Relaxed structures: LaNi2P2

Shear strain was applied to LaNi2P2 between [110] and [001]. The strain is the decrease of the right angle between them, in hundredths of a radian. Only the atoms relaxed in the strained cells.

LaNi2P2 (I4/mmm), +1.2% shear strain between [110] and [001], relaxed in PBE (VASP):
{"group": "C2/m", "cell": {"a": 5.67, "b": 5.67, "c": 5.567, "beta": 119.92}, "sites": [["La", "2a", 0, 0, 0], ["Ni", "4h", 0, 0.249, 0.5], ["P", "4i", 0.1307, 0.5, 0.2617]]}

LaNi2P2 (I4/mmm), +2.4% shear strain between [110] and [001], relaxed in PBE (VASP):
{"group": "C2/m", "cell": {"a": 5.671, "b": 5.67, "c": 5.538, "beta": 119.41}, "sites": [["La", "2a", 0, 0, 0], ["Ni", "4h", 0, 0.2482, 0.5], ["P", "4i", 0.1306, 0.5, 0.2616]]}

LaNi2P2 (I4/mmm), +3.6% shear strain between [110] and [001], relaxed in PBE (VASP):
{"group": "C2/m", "cell": {"a": 5.671, "b": 5.67, "c": 5.509, "beta": 118.89}, "sites": [["La", "2a", 0, 0, 0], ["Ni", "4h", 0, 0.2473, 0.5], ["P", "4i", 0.1304, 0.5, 0.2616]]}

LaNi2P2 (I4/mmm), +3.6% shear strain between [110] and [001], relaxed in r2SCAN (GPAW):
{"group": "C2/m", "cell": {"a": 5.652, "b": 5.651, "c": 5.525, "beta": 118.68}, "sites": [["La", "2a", 0, 0, 0], ["Ni", "4h", 0, 0.2464, 0.5], ["P", "4i", 0.1336, 0.5, 0.2687]]}
